Relaxed structures: Al

Films of Al with (001) faces were cut to different thicknesses. Each has the bulk's composition, and bare surfaces. The in-plane lattice was held at the bulk's, and all atoms relaxed.

Al (Fm-3m), relaxed in r2SCAN+D3(BJ) (VASP):
{"group": "Fm-3m", "cell": {"a": 3.965}, "sites": [["Al", "4a", 0, 0, 0]]}

The (001) surface of Al (Fm-3m), 4.0 Å film, relaxed in r2SCAN (our DFT code):
2
Lattice="2.8242 0 0 0 2.8242 0 0 0 15.0071" pbc="T T F"
Al 1.412 1.412 6.489
Al 0 0 8.518

The (001) surface of Al (Fm-3m), 4.0 Å film, relaxed in r2SCAN+D3(BJ) (VASP):
2
Lattice="2.8035 0 0 0 2.8035 0 0 0 15.0071" pbc="T T F"
Al 1.402 1.402 6.491
Al 0 0 8.516

The (001) surface of Al (Fm-3m), 10.0 Å film, relaxed in r2SCAN (our DFT code):
5
Lattice="2.8242 0 0 0 2.8242 0 0 0 21.0286" pbc="T T F"
Al 1.412 1.412 6.506
Al 0 0 8.531
Al 1.412 1.412 10.514
Al 0 0 12.498
Al 1.412 1.412 14.523

The (001) surface of Al (Fm-3m), 10.0 Å film, relaxed in LDA (GPAW):
5
Lattice="2.8188 0 0 0 2.8188 0 0 0 21.0286" pbc="T T F"
Al 1.409 1.409 6.499
Al 0 0 8.527
Al 1.409 1.409 10.514
Al 0 0 12.502
Al 1.409 1.409 14.53

The (001) surface of Al (Fm-3m), 10.0 Å film, relaxed in r2SCAN+D3(BJ) (VASP):
5
Lattice="2.8035 0 0 0 2.8035 0 0 0 21.0286" pbc="T T F"
Al 1.402 1.402 6.524
Al 0 0 8.542
Al 1.402 1.402 10.514
Al 0 0 12.486
Al 1.402 1.402 14.505

The (001) surface of Al (Fm-3m), 16.1 Å film, relaxed in r2SCAN (our DFT code):
8
Lattice="2.8242 0 0 0 2.8242 0 0 0 27.05" pbc="T T F"
Al 1.412 1.412 6.612
Al 0 0 8.611
Al 1.412 1.412 10.574
Al 0 0 12.526
Al 1.412 1.412 14.524
Al 0 0 16.476
Al 1.412 1.412 18.439
Al 0 0 20.438

The (001) surface of Al (Fm-3m), 16.1 Å film, relaxed in PBEsol (VASP):
8
Lattice="2.8393 0 0 0 2.8393 0 0 0 27.05" pbc="T T F"
Al 1.42 1.42 6.565
Al 0 0 8.583
Al 1.42 1.42 10.558
Al 0 0 12.522
Al 1.42 1.42 14.528
Al 0 0 16.492
Al 1.42 1.42 18.467
Al 0 0 20.485

The (001) surface of Al (Fm-3m), 16.1 Å film, relaxed in LDA (GPAW):
8
Lattice="2.8188 0 0 0 2.8188 0 0 0 27.05" pbc="T T F"
Al 1.409 1.409 6.605
Al 0 0 8.611
Al 1.409 1.409 10.58
Al 0 0 12.532
Al 1.409 1.409 14.517
Al 0 0 16.47
Al 1.409 1.409 18.439
Al 0 0 20.445

The (001) surface of Al (Fm-3m), 16.1 Å film, relaxed in r2SCAN+D3(BJ) (VASP):
8
Lattice="2.8035 0 0 0 2.8035 0 0 0 27.05" pbc="T T F"
Al 1.402 1.402 6.644
Al 0 0 8.638
Al 1.402 1.402 10.593
Al 0 0 12.535
Al 1.402 1.402 14.515
Al 0 0 16.457
Al 1.402 1.402 18.412
Al 0 0 20.406

The (001) surface of Al (Fm-3m), 22.1 Å film, relaxed in r2SCAN (our DFT code):
11
Lattice="2.8242 0 0 0 2.8242 0 0 0 33.0714" pbc="T T F"
Al 1.412 1.412 6.577
Al 0 0 8.591
Al 1.412 1.412 10.588
Al 0 0 12.557
Al 1.412 1.412 14.551
Al 0 0 16.536
Al 1.412 1.412 18.52
Al 0 0 20.514
Al 1.412 1.412 22.484
Al 0 0 24.48
Al 1.412 1.412 26.494

The (001) surface of Al (Fm-3m), 22.1 Å film, relaxed in PBEsol (VASP):
11
Lattice="2.8393 0 0 0 2.8393 0 0 0 33.0714" pbc="T T F"
Al 1.42 1.42 6.525
Al 0 0 8.557
Al 1.42 1.42 10.564
Al 0 0 12.542
Al 1.42 1.42 14.542
Al 0 0 16.536
Al 1.42 1.42 18.529
Al 0 0 20.529
Al 1.42 1.42 22.507
Al 0 0 24.514
Al 1.42 1.42 26.547

The (001) surface of Al (Fm-3m), 22.1 Å film, relaxed in LDA (GPAW):
11
Lattice="2.8188 0 0 0 2.8188 0 0 0 33.0714" pbc="T T F"
Al 1.409 1.409 6.588
Al 0 0 8.609
Al 1.409 1.409 10.605
Al 0 0 12.571
Al 1.409 1.409 14.555
Al 0 0 16.536
Al 1.409 1.409 18.516
Al 0 0 20.501
Al 1.409 1.409 22.467
Al 0 0 24.463
Al 1.409 1.409 26.483

The (001) surface of Al (Fm-3m), 22.1 Å film, relaxed in r2SCAN+D3(BJ) (VASP):
11
Lattice="2.8035 0 0 0 2.8035 0 0 0 33.0714" pbc="T T F"
Al 1.402 1.402 6.602
Al 0 0 8.617
Al 1.402 1.402 10.612
Al 0 0 12.572
Al 1.402 1.402 14.555
Al 0 0 16.536
Al 1.402 1.402 18.517
Al 0 0 20.499
Al 1.402 1.402 22.46
Al 0 0 24.454
Al 1.402 1.402 26.47
